Computed properties of Sn2Si3C4Ge (P1)

This crystal was derived from Si5C4Ge (I-4; itself made from SiC by substitution) by replacing 40% of the Si by Sn in an ordered pattern.

How was it computed?
Structure relaxed by PBE in a DFT program. Also run on that structure: the hybrid HSE06. Relaxed separately: the machine-learned potential PET-OMat-S+D3(BJ).

Computing times, on virtual CPUs of a shared Intel Xeon (Granite Rapids) server
Method | k-points | One run
PBE | 7×7×7 | 3 min on 2 CPUs
r2SCAN | 7×7×7 | 7.7 min on 1 CPU
HSE06 | 4×4×4 | 6.8 min on 2 CPUs
PET-OMat-S+D3(BJ) | n/a | under 1 s on 1 CPU
One run is the wall time to compute the 10-atom cell from scratch, at fixed geometry with those k-points, plus any analysis of its bands, orbitals and charges, which differs between methods.

The formation energy's elemental references include diamond-cubic C.

Where are the atoms?
The crystal is triclinic (P1). Its primitive cell in extended XYZ format, in Å:
10
Lattice="-3.855 -3.8375 2.4486 3.8073 3.8807 2.4415 -3.7817 3.8119 -2.3734" pbc="T T T"
C -1.322 3.234 2.61
C -3.226 -1.546 2.615
C -0.792 5.084 0.036
C -2.349 0.8 -0.252
Si 0.001 3.824 1.255
Si -4.687 -2.07 1.433
Si -5.94 0.816 1.137
Sn -1.752 -0.911 1.037
Sn -2.922 2.138 1.452
Ge -0.015 0.213 2.453

What does the calculation predict?
Property | Method and value
Band gap (eV) | PBE gives 0.82, HSE06 gives 1.44
Formation energy (eV/atom) | PBE gives 0.351, PET-OMat-S+D3(BJ) gives 0.296
Volume per atom (Å³) | PBE gives 14.36, PET-OMat-S+D3(BJ) gives 13.98
Bulk modulus (GPa) | PET-OMat-S+D3(BJ) gives 145
Harmonic-mean electron mass (m_e) | PBE gives 0.285

In PBE the gap is indirect.

What is known of its stability?
At 0 K, PET-OMat-S+D3(BJ) finds no imaginary vibration in a supercell of 80 atoms. In PBE it is unstable against its elements.